Magnetic moments of EuRe2SiC (Cmcm)

The starting structure is that of HoRe2SiC (Cmcm), with Ho replaced by Eu.

VASP relaxed the atoms and the lattice in PBE+U, with PBE PAW potentials (C, Si, Eu, Re), a 520 eV cutoff, Gaussian smearing of 0.1 eV, U = 6 eV on Eu f and 7×4×3 k-points along the computed cell's own vectors. The spins are collinear and spin–orbit coupling is left out, so no moment has an orbital part. An atom's moment is the part within a sphere round it, so the atoms' moments needn't add up to the cell's. In a test, a search of spin orders like the one below ended with antiparallel spins for three in four known antiferromagnets, and with parallel ones for seven in eight ferromagnets.

Computing times, on virtual CPUs of a shared Intel Xeon server
Method | k-points | Work | Runs | Total CPU time
PBE+U (VASP) | 7×4×3 | 1 cell of 20 atoms, relaxed | 10 | 59 h
A total includes any relaxation, mostly from another method's geometry, and further runs for band edges, spin states, other properties or references, whose cells and meshes can differ.

A machine-learned potential finds that the relaxed structure, once disturbed, distorts and gains about 22 meV per atom or more. The PBE+U formation energy is against the pure elements, each relaxed by the same method, and has no fitted corrections. In a test on known compounds, such values lay typically 0.05 eV per atom from measured enthalpies, and over 0.18 in one case of ten. It doesn't show whether the crystal is stable against other compounds.

Property | Method and value
Net spin moment of the 20-atom cell | PBE+U gives 0.00 μB
Formation energy | PBE+U gives −0.208 eV/atom
Volume | PBE+U gives 16.32 Å³ per atom

In PBE+U the state given has antiparallel spins that cancel, and no gap or one of under 0.1 eV. Its spins started with sizes of 7 μB on Eu. The cell was doubled to hold this order. The crystal was first relaxed from a start with parallel spins, and two other patterns of signs were then tried at that geometry. The lower lay 1 meV per atom of Eu below the first state, so it was relaxed in its turn and is the one given. The first had parallel spins, with a net moment of 27.54 μB for this cell. So small a difference leaves the true order open. The relaxation kept the symmetry of the atoms and their starting spins. Any distortions of under 0.02 Å were then averaged out.

The crystal is orthorhombic (Cmcm). Its 20-atom cell in extended XYZ format, in Å:
20
Lattice="4.0462 0 0 0 0 7.4515 0 -10.827 0" pbc="T T T"
C 0 0 3.726
C 0 0 0
C 2.023 -5.413 3.726
C 2.023 -5.413 0
Si 2.023 -8.277 5.589
Si 2.023 -2.549 1.863
Si 0 -2.864 5.589
Si 0 -7.963 1.863
Eu 2.023 -0.44 5.589
Eu 2.023 -10.387 1.863
Eu 0 -5.853 5.589
Eu 0 -4.974 1.863
Re 2.023 -3.503 4.175
Re 2.023 -7.324 3.277
Re 2.023 -7.324 0.449
Re 2.023 -3.503 7.002
Re 0 -8.917 4.175
Re 0 -1.91 3.277
Re 0 -1.91 0.449
Re 0 -8.917 7.002

Spin moments in μB, in the same order of atoms:
PBE+U: −0.02 −0.02 0.02 0.02 0.01 0.01 −0.01 −0.01 6.62 6.62 −6.62 −6.62 0.05 0.05 0.05 0.05 −0.05 −0.05 −0.05 −0.05